Relaxed structures: CrGeO4

One point defect at a time was put into CrGeO4: O vacancy (next to 2 Cr and 1 Ge); Ge-on-Cr antisite; Ge vacancy. The perfect cell has 36 atoms. Its lattice was held, and the atoms relaxed.

A neutral O vacancy (next to 2 Cr and 1 Ge) in CrGeO4 (I41md), 36-atom cell, spin-polarized, relaxed in r2SCAN:
35
Lattice="-6.2101 0 0 0 -6.2101 0 3.105 3.105 8.7402" pbc="T T T"
Cr 0 -2.833 0.016
O 0 -1.021 0.026
O -5.016 -3.129 1.436
Cr -3.105 -3.107 1.447
O -1.194 -3.129 1.436
O -4.366 0.057 1.399
O -1.844 0.057 1.399
Ge 0 -0.146 1.641
O 0 -5.041 2.895
O -3.105 -4.333 2.913
Ge 0 -3.184 2.914
O -3.105 -1.873 2.89
Cr -3.105 0.012 2.934
O 0 -1.304 2.962
Ge -3.105 -3.113 4.303
O -1.221 -3.149 4.327
O 1.221 -3.149 4.327
O -4.323 -0.003 4.406
O -1.887 -0.003 4.406
Cr 0 -0.012 4.452
O -3.105 -1.915 5.732
Cr 0 -3.097 5.832
Ge -3.105 -0.041 5.827
O -3.105 1.865 5.774
O 0 -1.22 5.866
O 0 1.218 5.889
Cr -3.105 -3.142 7.141
O -1.245 -3.054 7.298
O 1.245 -3.054 7.298
O -1.91 -0.05 7.288
Ge 0 0.002 7.305
O 1.91 -0.05 7.288
Ge 0 -3.095 8.729
O 0 -1.216 8.707
O 0 1.245 8.696

A neutral O vacancy (next to 2 Cr and 1 Ge) in CrGeO4 (I41md), 36-atom cell, spin-polarized, relaxed in PBEsol:
35
Lattice="-6.2149 0 0 0 -6.2149 0 3.1075 3.1075 8.7299" pbc="T T T"
Cr 0 -2.828 0.015
O 0 -1.03 0.009
O -5.02 -3.129 1.419
Cr -3.107 -3.11 1.445
O -1.195 -3.129 1.419
O -4.365 0.052 1.406
O -1.85 0.052 1.406
Ge 0 -0.138 1.638
O 0 -5.043 2.906
O -3.107 -4.333 2.89
Ge 0 -3.18 2.91
O -3.107 -1.873 2.876
Cr -3.107 0.015 2.93
O 0 -1.297 2.972
O -1.217 -3.151 4.336
O 1.217 -3.151 4.336
Ge -3.107 -3.109 4.294
O -4.326 -0.001 4.388
O -1.889 -0.001 4.388
Cr 0 -0.006 4.446
O -3.107 -1.921 5.737
Cr 0 -3.096 5.828
O 0 -1.221 5.849
Ge -3.107 -0.045 5.818
O -3.107 1.868 5.777
O 0 1.219 5.873
Cr -3.107 -3.148 7.134
O -1.246 -3.06 7.277
O 1.246 -3.06 7.277
O -1.919 -0.055 7.297
O 1.919 -0.055 7.297
Ge 0 -0.002 7.296
Ge 0 -3.101 8.716
O 0 -1.217 8.708
O 0 1.236 8.7

A neutral Ge-on-Cr antisite in CrGeO4 (I41md), 36-atom cell, spin-polarized, relaxed in r2SCAN:
36
Lattice="-6.2101 0 0 0 -6.2101 0 3.105 3.105 8.7402" pbc="T T T"
O 0 -4.985 0.015
Cr 0 -3.105 0.001
O 0 -1.225 0.015
Ge -3.105 0 0.003
O -4.325 0 1.424
O -1.885 0 1.424
O -4.987 -3.105 1.478
Cr -3.105 -3.105 1.46
O -1.223 -3.105 1.478
Ge 0 0 1.458
O 0 -5.002 2.907
O -3.105 -4.33 2.931
Ge 0 -3.105 2.92
O -3.105 -1.88 2.931
O 0 -1.208 2.907
Cr -3.105 0 2.914
O -1.213 -3.105 4.348
O 1.213 -3.105 4.348
Ge -3.105 -3.105 4.375
O -4.33 0 4.393
O -1.88 0 4.393
Ge 0 0 4.364
Cr 0 -3.105 5.827
O -3.105 -1.895 5.808
O 0 -1.221 5.822
Ge -3.105 0 5.82
O 0 1.221 5.822
O -3.105 1.895 5.808
Cr -3.105 -3.105 7.284
O -1.221 -3.105 7.289
O 1.221 -3.105 7.289
O -1.889 0 7.255
Ge 0 0 7.282
O 1.889 0 7.255
O 0 -1.218 8.706
O 0 1.218 8.706

A neutral Ge-on-Cr antisite in CrGeO4 (I41md), 36-atom cell, spin-polarized, relaxed in PBEsol:
36
Lattice="-6.2149 0 0 0 -6.2149 0 3.1075 3.1075 8.7299" pbc="T T T"
O 0 -4.992 0
Cr 0 -3.107 0.007
O 0 -1.222 0
Ge -3.107 0 0
O -4.322 0 1.434
O -1.893 0 1.434
O -4.994 -3.107 1.457
Cr -3.107 -3.107 1.461
O -1.221 -3.107 1.457
Ge 0 0 1.453
O 0 -5.006 2.903
O -3.107 -4.331 2.908
Ge 0 -3.107 2.914
O -3.107 -1.884 2.908
O 0 -1.209 2.903
Cr -3.107 0 2.908
Ge -3.107 -3.107 4.37
O -1.21 -3.107 4.354
O 1.21 -3.107 4.354
O -4.321 0 4.371
O -1.894 0 4.371
Ge 0 0 4.363
Cr 0 -3.107 5.83
O -3.107 -1.9 5.814
O 0 -1.218 5.815
Ge -3.107 0 5.819
O 0 1.218 5.815
O -3.107 1.9 5.814
Cr -3.107 -3.107 7.28
O -1.219 -3.107 7.267
O 1.219 -3.107 7.267
O -1.898 0 7.268
Ge 0 0 7.272
O 1.898 0 7.268
O 0 -1.212 8.712
O 0 1.212 8.712

A neutral Ge vacancy in CrGeO4 (I41md), 36-atom cell, spin-polarized, relaxed in r2SCAN:
35
Lattice="-6.2101 0 0 0 -6.2101 0 3.105 3.105 8.7402" pbc="T T T"
Ge -3.105 0 0.001
O -5.001 -3.105 1.495
Cr -3.105 -3.105 1.469
O -1.209 -3.105 1.495
O -4.294 0 1.483
O -1.916 0 1.483
Cr -3.105 0 2.735
Ge 0 -3.105 2.931
O -3.105 -4.344 2.961
O -3.105 -1.866 2.961
O 0 -4.976 3.086
O 0 -1.235 3.086
Cr 0 0 4.169
Ge -3.105 -3.105 4.43
O -1.222 -3.105 4.352
O 1.222 -3.105 4.352
O -4.361 0 4.386
O -1.85 0 4.386
Cr 0 -3.105 5.828
O -3.105 -1.901 5.841
O 0 -1.229 5.808
Ge -3.105 0 5.811
O 0 1.229 5.808
O -3.105 1.901 5.841
O -1.872 0 7.23
Ge 0 0 7.24
O 1.872 0 7.23
O -1.217 -3.105 7.312
O 1.217 -3.105 7.312
Cr -3.105 -3.105 7.443
O -3.105 -1.819 8.544
O -3.105 1.819 8.544
O 0 -1.21 8.727
Cr -3.105 0 8.714
O 0 1.21 8.727

A neutral Ge vacancy in CrGeO4 (I41md), 36-atom cell, spin-polarized, relaxed in PBEsol:
35
Lattice="-6.2149 0 0 0 -6.2149 0 3.1075 3.1075 8.7299" pbc="T T T"
O -3.107 -4.314 0
O -3.107 -1.901 0
Ge -3.107 0 0.028
O -5.007 -3.107 1.469
Cr -3.107 -3.107 1.472
O -1.208 -3.107 1.469
O -4.304 0 1.507
O -1.91 0 1.507
Cr -3.107 0 2.756
O -3.107 -4.325 2.932
Ge 0 -3.107 2.924
O -3.107 -1.89 2.932
O 0 -4.971 3.096
O 0 -1.244 3.096
Cr 0 0 4.19
O -4.332 0 4.346
O -1.883 0 4.346
Ge -3.107 -3.107 4.42
O -1.214 -3.107 4.376
O 1.214 -3.107 4.376
Cr 0 -3.107 5.831
O -3.107 -1.909 5.849
O 0 -1.221 5.786
Ge -3.107 0 5.788
O 0 1.221 5.786
O -3.107 1.909 5.849
O -1.88 0 7.232
Ge 0 0 7.234
O 1.88 0 7.232
O -1.212 -3.107 7.286
O 1.212 -3.107 7.286
Cr -3.107 -3.107 7.422
O -3.107 -1.816 8.515
O -3.107 1.816 8.515
Cr -3.107 0 8.702
